Relaxed structures: NaSnN

Films of NaSnN with (11-20) faces were cut to different thicknesses. Each has the bulk's composition, and bare surfaces. The in-plane lattice was held at the bulk's, and all atoms relaxed.

The (11-20) surface of NaSnN (P63mc), 5.0 Å film, relaxed in PBEsol (VASP):
18
Lattice="10.8854 0 0 0 5.7515 0 0 0 16.3206" pbc="T T F"
Na 8.266 0.588 6.27
Na 2.823 5.164 6.27
Sn 5.208 2.805 6.362
Sn 10.651 2.947 6.362
N 4.497 0.945 6.576
N 9.94 4.807 6.576
Sn 0.039 0.068 8.16
Na 2.848 1.883 8.16
N 9.786 1.957 8.16
N 4.343 3.795 8.16
Na 8.29 3.868 8.16
Sn 5.481 5.684 8.16
N 4.497 0.945 9.744
N 9.94 4.807 9.744
Sn 5.208 2.805 9.958
Sn 10.651 2.947 9.958
Na 8.266 0.588 10.051
Na 2.823 5.164 10.051
